Relaxed structures: Pb2SnI6

In Pb2SnI6, one I atom in 24 (site 1 of 3) was replaced by S, Se or Te. All runs used one cell of 36 atoms, in which the atoms and the lattice relaxed.

S substituting for I (site 1 of 3) in Pb2SnI6 (P-3m1), 1 in 24, spin-polarized, relaxed in PBE+D3(BJ):
{"group": "P3m1", "cell": {"a": 8.944, "c": 20.969}, "sites": [["I", "1a", 0, 0, 0.4108], ["I", "1a", 0, 0, 0.74], ["I", "1c", "2/3", "1/3", 0.2557], ["I", "1c", "2/3", "1/3", 0.5887], ["I", "1c", "2/3", "1/3", 0.9246], ["I", "3d", 0.0046, 0.5023, 0.742], ["I", "3d", 0.0057, 0.5028, 0.0737], ["I", "3d", 0.1633, 0.3266, 0.9269], ["I", "3d", 0.1658, 0.3316, 0.2594], ["I", "3d", 0.1673, 0.3345, 0.5878], ["I", "3d", 0.5008, 0.0016, 0.41], ["Pb", "1b", "1/3", "2/3", 0.1684], ["Pb", "1b", "1/3", "2/3", 0.8377], ["Pb", "3d", 0.313, 0.1565, 0.1612], ["Pb", "3d", 0.3324, 0.1662, 0.8332], ["S", "1a", 0, 0, 0.0963], ["Sn", "1b", "1/3", "2/3", 0.4978], ["Sn", "3d", 0.3338, 0.1669, 0.4991]]}

Se substituting for I (site 1 of 3) in Pb2SnI6 (P-3m1), 1 in 24, spin-polarized, relaxed in PBE+D3(BJ):
{"group": "P3m1", "cell": {"a": 8.962, "c": 20.937}, "sites": [["I", "1a", 0, 0, 0.4111], ["I", "1a", 0, 0, 0.7406], ["I", "1c", "2/3", "1/3", 0.2563], ["I", "1c", "2/3", "1/3", 0.5889], ["I", "1c", "2/3", "1/3", 0.9249], ["I", "3d", 0.0043, 0.5022, 0.7425], ["I", "3d", 0.0044, 0.5022, 0.0741], ["I", "3d", 0.1636, 0.3271, 0.9272], ["I", "3d", 0.1654, 0.3309, 0.259], ["I", "3d", 0.1673, 0.3346, 0.588], ["I", "3d", 0.5007, 0.0014, 0.4102], ["Pb", "1b", "1/3", "2/3", 0.169], ["Pb", "1b", "1/3", "2/3", 0.8377], ["Pb", "3d", 0.3175, 0.1588, 0.1615], ["Pb", "3d", 0.3325, 0.1662, 0.8336], ["Se", "1a", 0, 0, 0.0871], ["Sn", "1b", "1/3", "2/3", 0.4981], ["Sn", "3d", 0.3338, 0.1669, 0.4994]]}

Te substituting for I (site 1 of 3) in Pb2SnI6 (P-3m1), 1 in 24, spin-polarized, relaxed in PBE+D3(BJ):
{"group": "P3m1", "cell": {"a": 8.997, "c": 20.932}, "sites": [["I", "1a", 0, 0, 0.4117], ["I", "1a", 0, 0, 0.7412], ["I", "1c", "2/3", "1/3", 0.259], ["I", "1c", "2/3", "1/3", 0.5887], ["I", "1c", "2/3", "1/3", 0.9246], ["I", "3d", 0.0023, 0.5012, 0.742], ["I", "3d", 0.0023, 0.5012, 0.0755], ["I", "3d", 0.1651, 0.3302, 0.926], ["I", "3d", 0.1654, 0.3309, 0.2589], ["I", "3d", 0.1669, 0.3338, 0.5881], ["I", "3d", 0.5002, 0.0004, 0.4112], ["Pb", "1b", "1/3", "2/3", 0.1698], ["Pb", "1b", "1/3", "2/3", 0.8353], ["Pb", "3d", 0.3247, 0.1623, 0.1633], ["Pb", "3d", 0.333, 0.1665, 0.8333], ["Sn", "1b", "1/3", "2/3", 0.4991], ["Sn", "3d", 0.3336, 0.1668, 0.4997], ["Te", "1a", 0, 0, 0.0768]]}
